Relaxed structures: NaMgBiI6

In NaMgBiI6, every Bi atom was replaced by Sc, As, Y or Sb. Each began in the structure of NaMgBiI6, and the atoms and the lattice relaxed within its symmetry.

NaMgSbI6 (P312), relaxed in r2SCAN (GPAW):
{"group": "P312", "cell": {"a": 7.56, "c": 7.15}, "sites": [["I", "6l", 0.3226, 0.0153, 0.2603], ["Mg", "1b", 0, 0, 0.5], ["Na", "1c", "1/3", "2/3", 0], ["Sb", "1f", "2/3", "1/3", 0.5]]}

NaMgYI6 (P312), held on the lattice of NaMgBiI6, relaxed in PBEsol (VASP):
{"group": "P312", "cell": {"a": 7.545, "c": 7.041}, "sites": [["I", "6l", 0.3245, 0.0189, 0.2596], ["Mg", "1b", 0, 0, 0.5], ["Na", "1c", "1/3", "2/3", 0], ["Y", "1f", "2/3", "1/3", 0.5]]}
